Relaxed structures: Y2AuZn5

One point defect at a time was put into Y2AuZn5: Zn vacancy (5-fold site); Y-on-Au antisite. The perfect cell has 32 atoms. Its lattice was held, and the atoms relaxed.

Y2AuZn5 (P21/m), relaxed in r2SCAN:
{"group": "P2_1/m", "cell": {"a": 4.197, "b": 8.931, "c": 8.285, "beta": 104.63}, "sites": [["Au", "2e", 0.448, 0.75, 0.8961], ["Y", "2a", 0, 0, 0], ["Y", "2e", 0.1956, 0.25, 0.3912], ["Zn", "2e", 0.3929, 0.25, 0.786], ["Zn", "4f", 0.1881, 0.6093, 0.3761], ["Zn", "4f", 0.3473, 0.5198, 0.695]]}

A neutral Zn vacancy (5-fold site) in Y2AuZn5 (P21/m), 32-atom cell, relaxed in r2SCAN:
31
Lattice="-2.0956 -8.0152 0 8.3933 -0.0028 0 0 0 8.931" pbc="T T T"
Y 4.144 -0.011 0.015
Zn 4.192 -5.624 0.17
Zn 0.006 -5.531 0.172
Zn -0.022 -2.993 1.015
Zn 4.226 -3.046 0.968
Au 0.016 -7.172 2.225
Au 4.185 -7.221 2.239
Y 2.1 -4.866 2.234
Y 6.295 -4.918 2.226
Zn 2.105 -1.701 2.199
Zn 6.297 -1.764 2.357
Zn 4.294 -2.982 3.526
Zn -0.108 -3.006 3.57
Zn -0.005 -5.571 4.289
Zn 4.201 -5.533 4.273
Y 8.366 -0.009 4.445
Y 2.121 -7.979 4.461
Zn 2.098 -2.419 4.613
Zn 2.093 -4.981 5.426
Zn 6.3 -5.039 5.444
Zn 0.024 -6.309 6.704
Zn 4.173 -6.289 6.671
Y -0.026 -3.134 6.68
Y 4.232 -3.109 6.658
Au 2.1 -0.848 6.707
Au 6.301 -0.842 6.668
Zn 2.114 -5.017 7.918
Zn 6.281 -4.988 7.943
Zn 2.097 -2.513 8.751
Zn 6.304 -2.425 8.755
Y -2.037 -8.004 8.921

A neutral Zn vacancy (5-fold site) in Y2AuZn5 (P21/m), 32-atom cell, relaxed in PBEsol:
31
Lattice="-2.079 -7.9508 0 8.3249 -0.0023 0 0 0 8.8616" pbc="T T T"
Y 4.116 -0.005 0.003
Zn 4.16 -5.562 0.174
Zn 0.004 -5.48 0.174
Zn -0.022 -2.968 1.027
Zn 4.192 -3.015 0.989
Au 4.146 -7.169 2.207
Au 0.021 -7.117 2.198
Y 6.243 -4.895 2.193
Y 2.083 -4.823 2.215
Zn 2.09 -1.692 2.194
Zn 6.244 -1.756 2.339
Zn 4.295 -2.984 3.544
Zn -0.143 -2.998 3.577
Zn -0.002 -5.535 4.244
Zn 4.164 -5.517 4.227
Y 2.094 -7.922 4.427
Y 8.308 -0.006 4.416
Zn 2.08 -2.413 4.584
Zn 2.078 -4.936 5.382
Zn 6.246 -4.92 5.354
Zn 0.018 -6.247 6.647
Zn 4.146 -6.245 6.62
Y -0.018 -3.102 6.644
Y 4.188 -3.08 6.626
Au 6.25 -0.852 6.588
Au 2.08 -0.837 6.654
Zn 2.095 -4.968 7.859
Zn 6.232 -4.953 7.853
Zn 2.081 -2.485 8.686
Zn 6.251 -2.405 8.682
Y -2.03 -7.94 8.842

A neutral Y-on-Au antisite in Y2AuZn5 (P21/m), 32-atom cell, relaxed in r2SCAN:
32
Lattice="-2.0956 -8.0152 0 8.3933 -0.0028 0 0 0 8.931" pbc="T T T"
Zn 0.014 -5.657 0.209
Zn 4.224 -5.537 0.16
Zn 4.169 -3.029 0.938
Zn 0.076 -3.01 0.956
Y -0.456 -7.57 2.233
Au 4.498 -7.159 2.233
Y 2.115 -5.144 2.233
Y 6.287 -4.7 2.233
Zn 2.214 -2.231 2.233
Zn 6.401 -1.661 2.233
Zn 0.076 -3.01 3.509
Zn 4.169 -3.029 3.528
Zn 0.014 -5.657 4.257
Zn 4.224 -5.537 4.306
Y 2.242 -7.976 4.518
Zn 6.298 -2.513 4.618
Zn 2.1 -2.198 4.666
Y 6.04 -7.989 4.797
Zn 6.347 -4.988 5.44
Zn 2.076 -4.885 5.395
Zn 4.137 -6.277 6.698
Zn 0.047 -6.164 6.698
Y 4.219 -3.177 6.698
Y -0.002 -3.111 6.698
Au 6.145 -0.888 6.698
Au 2.188 -0.674 6.698
Zn 6.347 -4.988 7.956
Zn 2.076 -4.885 8.001
Y 6.04 -7.989 8.6
Zn 2.1 -2.198 8.73
Zn 6.298 -2.513 8.778
Y 2.242 -7.976 8.878

A neutral Y-on-Au antisite in Y2AuZn5 (P21/m), 32-atom cell, relaxed in PBEsol:
32
Lattice="-2.079 -7.9508 0 8.3249 -0.0023 0 0 0 8.8616" pbc="T T T"
Zn 0.012 -5.607 0.223
Zn 4.187 -5.501 0.17
Zn 0.074 -2.988 0.949
Zn 4.146 -3.016 0.928
Y -0.482 -7.507 2.215
Au 4.461 -7.105 2.215
Y 2.094 -5.092 2.215
Y 6.238 -4.668 2.215
Zn 2.209 -2.197 2.215
Zn 6.334 -1.658 2.215
Zn 0.074 -2.988 3.482
Zn 4.146 -3.016 3.503
Zn 0.012 -5.607 4.207
Zn 4.187 -5.501 4.261
Y 2.215 -7.916 4.463
Zn 6.253 -2.483 4.594
Zn 2.088 -2.198 4.641
Y 6.004 -7.924 4.774
Zn 6.294 -4.94 5.397
Zn 2.058 -4.84 5.352
Zn 4.083 -6.226 6.646
Zn 0.055 -6.107 6.646
Y 4.185 -3.157 6.646
Y 0 -3.073 6.646
Au 6.074 -0.872 6.646
Au 2.189 -0.665 6.646
Zn 6.294 -4.94 7.896
Zn 2.058 -4.84 7.941
Y 6.004 -7.924 8.518
Zn 6.253 -2.483 8.698
Zn 2.088 -2.198 8.651
Y 2.215 -7.916 8.83
